Computed properties of Mg4Ag4SbAs3 (P-43m)

This crystal was built from MgAgSb (F-43m) by replacing 75% of the Sb by As in an ordered pattern.

Structure relaxed by PBEsol in the program VASP. Relaxed separately: the machine-learned potential PET-OMAD-S.

Computing times, on virtual CPUs of a shared Intel Xeon server
Method | k-points | One run
PBEsol (VASP) | 5×5×5 | 74 s on 1 CPU
PET-OMAD-S | n/a | under 1 s on 1 CPU
One run is the wall time to compute the 12-atom cell from scratch, at fixed geometry with those k-points, plus any analysis of its bands, orbitals and charges, which differs between methods.

A machine-learned potential finds that this structure, once disturbed, distorts and gains at least 16 meV per atom.

Property | PBEsol | PET-OMAD-S
Formation energy (eV/atom) | −0.230 | −0.223
Volume per atom (Å³) | 20.54 | 20.56
Bulk modulus (GPa) | 73 | 69
Shear modulus (GPa) | 16 | 7
Debye temperature from elasticity (K) | 201 | 138

It has no band gap in PBEsol.

At 0 K, PBEsol finds no imaginary vibration at the zone centre, though PET-OMAD-S finds it unstable, with imaginary vibration at the zone centre (down to 25i cm⁻¹).

The crystal is cubic (P-43m). Its primitive cell in JSON:
{"lattice_angstrom": [[6.2698, 0.0, 0.0], [0.0, -6.2698, 0.0], [0.0, 0.0, -6.2698]], "species": ["Mg", "Mg", "Mg", "Mg", "Ag", "Ag", "Ag", "Ag", "As", "As", "As", "Sb"], "fractional": [[0.5, 0.5, 0.5], [0.5, 0.0, 0.0], [0.0, 0.5, 0.0], [0.0, 0.0, 0.5], [0.7548, 0.2548, 0.2452], [0.7548, 0.7452, 0.7548], [0.2452, 0.2548, 0.7548], [0.2452, 0.7452, 0.2452], [0.0, 0.0, 0.0], [0.0, 0.5, 0.5], [0.5, 0.5, 0.0], [0.5, 0.0, 0.5]]}